Crystal record: YRhSi (P4/nmm)

YRhSi was modelled from CaRhSi (P4/nmm) by replacing Ca by Y.

How was it computed?
PBEsol: plane-wave DFT (our DFT code), gave the structure
HSE06: hybrid DFT (our DFT code), relaxed for itself
SevenNet-0: machine-learned potential, relaxed for itself
r2SCAN: meta-GGA DFT (our DFT code), relaxed for itself

Computing times, on virtual CPUs of a shared AMD EPYC server
Method | k-points | One run
PBEsol (our DFT code) | 10×10×6 | 33 s on 1 CPU
r2SCAN (our DFT code) | 10×10×6 | 34 s on 1 CPU
r2SCAN+SOC (VASP) | 10×10×6 | not given
HSE06 (our DFT code) | 8×8×5 | 55 s on 4 CPUs
SevenNet-0 | n/a | under 1 s on 1 CPU
One run is the wall time to compute the 6-atom cell from scratch, at fixed geometry with those k-points, plus any analysis of its bands, orbitals and charges, which differs between methods.

HSE06 tends to make a metal's bands too wide and its moments too large, so a GGA is often nearer to measurement. The density of states is a broadened average over interpolated bands, and can be 20% or more from the value at the Fermi level itself.

What does the calculation predict?
Property | PBEsol | HSE06 | SevenNet-0 | r2SCAN
Formation energy (eV/atom) | −1.059 | −1.197 | −1.036 | −1.074
Volume per atom (Å³) | 18.29 | 18.75 | 19.30 | 18.77
Bulk modulus (GPa) | 118 | 106 | 97 | 112
Density of states at E_F (states/eV per atom) | 0.64 | 0.41 | n/a | 0.61
Shear modulus (GPa) | 70 | 71 | 38 | 68
Debye temperature from elasticity (K) | 407 | 410 | 305 | 403
Highest phonon at Γ (cm⁻¹) | 347 | 348 | 305 | 339

It has no band gap in PBEsol. It has none in HSE06 either.

What is known of its stability?
At 0 K, PBEsol finds no imaginary vibration at the zone centre.

Where are the atoms?
The crystal is tetragonal (P4/nmm). Its primitive cell in extended XYZ format, in Å:
6
Lattice="4.0189 0 0 0 4.0189 0 0 0 6.7952" pbc="T T T"
Si 2.009 0 5.413
Si 0 2.009 1.382
Y 2.009 0 2.245
Y 0 2.009 4.551
Rh 0 0 0
Rh 2.009 2.009 0